La2CuAg (R3m)

This crystal was modelled from La2NiAg (R3m) by replacing Ni by Cu.

We optimised the atoms and lattice with plane-wave r2SCAN in our DFT code, keeping the symmetry. For comparison we relaxed it with the hybrid HSE06 (our DFT code), PBEsol (our DFT code) and the machine-learned potential PET-OMat-S.

Computing times, on virtual CPUs of a shared AMD EPYC server
Method | k-points | One run
r2SCAN (our DFT code) | 11×11×11 | 1.8 min on 1 CPU
r2SCAN (VASP) | 11×11×11 | not given
PBEsol (our DFT code) | 11×11×11 | 76 s on 1 CPU
mBEEF (VASP) | 11×11×11 | not given
r2SCAN+rVV10 (our DFT code) | 11×11×11 | 68 s on 1 CPU
HSE06 (our DFT code) | 10×10×10 | 2.1 min on 12 CPUs
PET-OMat-S | n/a | under 1 s on 1 CPU
One run is the wall time to compute the 4-atom cell from scratch, at fixed geometry with those k-points, plus any analysis of its bands, orbitals and charges, which differs between methods.

A machine-learned potential finds that this structure, once disturbed, distorts and gains at least 142 meV per atom. The Fermi velocity is from interpolated bands, which at times puts it 10 to 20% too low. HSE06 tends to make a metal's bands too wide and its moments too large, so a GGA is often nearer to measurement. The density of states is a broadened average over interpolated bands, and can be 20% or more from the value at the Fermi level itself.

The crystal is trigonal (R3m). Its primitive cell in POSCAR format:
La2CuAg
1.0
-4.247 0 0
2.1235 -3.678 0
2.1235 1.226 7.5425
Cu Ag La
1 1 2
Direct
0.81 0.405 0.215
0.1377 0.5689 0.7066
0.9878 0.9939 0.9817
0.6241 0.812 0.4361

Formation energy (eV/atom): r2SCAN gives −0.015, HSE06 gives −0.015, PBEsol gives 0.043, PET-OMat-S gives −0.055
Volume per atom (Å³): r2SCAN gives 29.45, HSE06 gives 30.24, PBEsol gives 28.01, PET-OMat-S gives 29.48
Density of states at E_F (states/eV per atom): r2SCAN gives 1.28, HSE06 gives 1.13, PBEsol gives 1.26
Highest phonon at Γ (cm⁻¹): PBEsol gives 130, PET-OMat-S gives 123
Mean Fermi velocity (10⁵ m/s): r2SCAN gives 1.9, HSE06 gives 2.2, PBEsol gives 1.9

It has no band gap in r2SCAN. It has none in HSE06 either.

At 0 K, PBEsol finds almost no stiffness against one strain.